Crystal record: Sc4BiSb3S4 (I4mm)

Sc4BiSb3S4 was built from ScSbSe (P4/nmm) by replacing 25% of the Sb by Bi in an ordered pattern, then replacing Se by S.

The geometry is from r2SCAN (our DFT code, 500 eV cutoff) under symmetry constraints. Values from the hybrid HSE06 (our DFT code) and PBEsol (our DFT code) follow a separate relaxation.

Computing times, on virtual CPUs of a shared AMD EPYC server
Method | k-points | One run
r2SCAN (our DFT code) | 7×7×7 | 1.9 min on 1 CPU
PBEsol (our DFT code) | 7×7×7 | 62 s on 1 CPU
OFR2 (VASP) | 7×7×7 | not given
r2SCAN+SOC (our DFT code) | 7×7×7 | 2.6 min on 2 CPUs
HISS (our DFT code) | 7×7×7 | 69 s on 16 CPUs
HSE06 (our DFT code) | 7×7×7 | 70 s on 16 CPUs
One run is the wall time to compute the 12-atom cell from scratch, at fixed geometry with those k-points, plus any analysis of its bands, orbitals and charges, which differs between methods.

The formation energy's elemental references include the S8 molecule. HSE06 tends to make a metal's bands too wide and its moments too large, so a GGA is often nearer to measurement. The density of states is a broadened average over interpolated bands, and can be 20% or more from the value at the Fermi level itself.

data_Sc4BiSb3S4
_symmetry_space_group_name_H-M 'I4mm'
_symmetry_Int_Tables_number 107
_cell_length_a 5.271
_cell_length_b 5.271
_cell_length_c 19.928
_cell_angle_alpha 90
_cell_angle_beta 90
_cell_angle_gamma 90
loop_
_atom_site_label
_atom_site_fract_x
_atom_site_fract_y
_atom_site_fract_z
Sc1 0 0 0.8095
Sc2 0 0 0.3138
Sc3 0 0.5 0.187
S1 0 0 0.1841
S2 0 0 0.6815
S3 0 0.5 0.3166
Bi1 0 0 0.9648
Sb1 0 0 0.4697
Sb2 0 0.5 0.0346

Property | Method and value
Formation energy (eV/atom) | r2SCAN gives −1.371, HSE06 gives −1.311, PBEsol gives −1.269
Volume per atom (Å³) | r2SCAN gives 23.07, HSE06 gives 22.72, PBEsol gives 22.06
Bulk modulus (GPa) | PBEsol gives 64
Density of states within 0.4 eV of E_F (states/eV per atom) | r2SCAN gives 0.42, HSE06 gives 0.34, PBEsol gives 0.41
Shear modulus (GPa) | PBEsol gives 39
Debye temperature from elasticity (K) | PBEsol gives 313

It has no band gap in r2SCAN, and the states at the Fermi level are mainly Sc d. It has none in HISS or HSE06 either.

At 0 K, r2SCAN finds no imaginary vibration at the zone centre.